Relaxed structures: PtAg3

The crystal structure of PtAg3 was changed from I4/mmm to Cmcm, Pm-3m or P63/mmc. The composition was held, and the atoms and the lattice relaxed within each structure's symmetry.

PtAg3 (I4/mmm), relaxed in SOGGA (VASP):
{"group": "I4/mmm", "cell": {"a": 4.024, "c": 7.846}, "sites": [["Ag", "2b", 0, 0, 0.5], ["Ag", "4d", 0, 0.5, 0.25], ["Pt", "2a", 0, 0, 0]]}

PtAg3 (I4/mmm), relaxed in HSE12+SOC (our DFT code):
{"group": "I4/mmm", "cell": {"a": 4.097, "c": 8.016}, "sites": [["Ag", "2b", 0, 0, 0.5], ["Ag", "4d", 0, 0.5, 0.25], ["Pt", "2a", 0, 0, 0]]}

PtAg3 (P63/mmc), started as Cmcm, unstable to distortion according to a learned potential, relaxed in r2SCAN (our DFT code):
{"group": "P6_3/mmc", "cell": {"a": 4.546, "c": 8.173}, "sites": [["Ag", "2b", 0, 0, 0.25], ["Ag", "4f", "1/3", "2/3", 0.5829], ["Pt", "2c", "1/3", "2/3", 0.25]]}

PtAg3 (P63/mmc), started as Cmcm, unstable to distortion according to a learned potential, relaxed in PBEsol (our DFT code):
{"group": "P6_3/mmc", "cell": {"a": 4.498, "c": 8.093}, "sites": [["Ag", "2b", 0, 0, 0.25], ["Ag", "4f", "1/3", "2/3", 0.5829], ["Pt", "2c", "1/3", "2/3", 0.25]]}

PtAg3 (P63/mmc), started as Cmcm, unstable to distortion according to a learned potential, relaxed in SOGGA (VASP):
{"group": "P6_3/mmc", "cell": {"a": 4.476, "c": 8.053}, "sites": [["Ag", "2b", 0, 0, 0.25], ["Ag", "4f", "1/3", "2/3", 0.5829], ["Pt", "2c", "1/3", "2/3", 0.25]]}

PtAg3 (P63/mmc), started as Cmcm, unstable to distortion according to a learned potential, relaxed in r2SCAN+SOC (our DFT code):
{"group": "P6_3/mmc", "cell": {"a": 4.543, "c": 8.168}, "sites": [["Ag", "2b", 0, 0, 0.25], ["Ag", "4f", "1/3", "2/3", 0.5829], ["Pt", "2c", "1/3", "2/3", 0.25]]}

PtAg3 (P63/mmc), started as Cmcm, unstable to distortion according to a learned potential, relaxed in HSE06 (our DFT code):
{"group": "P6_3/mmc", "cell": {"a": 4.591, "c": 8.155}, "sites": [["Ag", "2b", 0, 0, 0.25], ["Ag", "4f", "1/3", "2/3", 0.5832], ["Pt", "2c", "1/3", "2/3", 0.25]]}

PtAg3 (P63/mmc), started as Cmcm, unstable to distortion according to a learned potential, relaxed in HSE12+SOC (our DFT code):
{"group": "P6_3/mmc", "cell": {"a": 4.587, "c": 8.154}, "sites": [["Ag", "2b", 0, 0, 0.25], ["Ag", "4f", "1/3", "2/3", 0.5833], ["Pt", "2c", "1/3", "2/3", 0.25]]}

PtAg3 (Pm-3m), relaxed in r2SCAN (our DFT code):
{"group": "Pm-3m", "cell": {"a": 4.052}, "sites": [["Ag", "3c", 0, 0.5, 0.5], ["Pt", "1a", 0, 0, 0]]}

PtAg3 (Pm-3m), relaxed in SOGGA (VASP):
{"group": "Pm-3m", "cell": {"a": 3.99}, "sites": [["Ag", "3c", 0, 0.5, 0.5], ["Pt", "1a", 0, 0, 0]]}

PtAg3 (Pm-3m), relaxed in r2SCAN+SOC (our DFT code):
{"group": "Pm-3m", "cell": {"a": 4.049}, "sites": [["Ag", "3c", 0, 0.5, 0.5], ["Pt", "1a", 0, 0, 0]]}

PtAg3 (Pm-3m), relaxed in HSE06 (our DFT code):
{"group": "Pm-3m", "cell": {"a": 4.069}, "sites": [["Ag", "3c", 0, 0.5, 0.5], ["Pt", "1a", 0, 0, 0]]}

PtAg3 (Pm-3m), relaxed in HSE12+SOC (our DFT code):
{"group": "Pm-3m", "cell": {"a": 4.066}, "sites": [["Ag", "3c", 0, 0.5, 0.5], ["Pt", "1a", 0, 0, 0]]}
